Computed properties of LiOsSb2O6 (R3)

LiOsSb2O6 was built from LiOsBi2O6 (R3) by replacing Bi by Sb.

PBEsol: plane-wave DFT (VASP), gave the structure
SevenNet-0: machine-learned potential, relaxed for itself

Computing times, on virtual CPUs of a shared AMD EPYC server
Method | k-points | One run
PBEsol (VASP) | 7×7×7 | 2.5 min on 2 CPUs
TASK (VASP) | 7×7×7 | 4.6 min on 2 CPUs
r2SCAN (VASP) | 7×7×7 | 7 min on 2 CPUs
SevenNet-0 | n/a | under 1 s on 1 CPU
One run is the wall time to compute the 10-atom cell from scratch, at fixed geometry with those k-points, plus any analysis of its bands, orbitals and charges, which differs between methods.

Trigonal, R3 (No. 146, hexagonal axes), with a = 5.525 Å, c = 13.842 Å
Li 3a (0, 0, 0.9954)
O 9b (0.0419, 0.6360, 0.2777), 9b (0.0573, 0.3224, 0.1172)
Os 3a (0, 0, 0.5188)
Sb 3a (0, 0, 0.2174), 3a (0, 0, 0.7279)

Li has 6 O at 2.03 to 2.36 Å; Sb has 6 O at 2.15 to 2.32 Å; Os has 6 O at 1.98 to 1.99 Å.

At 0 K, SevenNet-0 finds almost no stiffness against one strain.

Method | Formation energy (eV/atom) | Volume per atom (Å³)
PBEsol | −1.290 | 12.20
SevenNet-0 | −1.286 | 13.37

It has no band gap in PBEsol.